Relaxed structures: Mn2PCl

In Mn2PCl, every P atom was replaced by N, As, Sb or Bi. Each began in the structure of Mn2PCl, and the atoms and the lattice relaxed within its symmetry.

Mn2AsCl (Cm), held on the lattice of Mn2PCl, spin-polarized, relaxed in PBEsol:
{"group": "Cm", "cell": {"a": 5.105, "b": 2.957, "c": 7.627, "beta": 90.95}, "sites": [["As", "2a", 0.1683, 0.5, 0.3422], ["Cl", "2a", 0.331, 0, 0.8291], ["Mn", "2a", 0.1642, 0.5, 0.0353], ["Mn", "2a", 0.3366, 0, 0.5434]]}
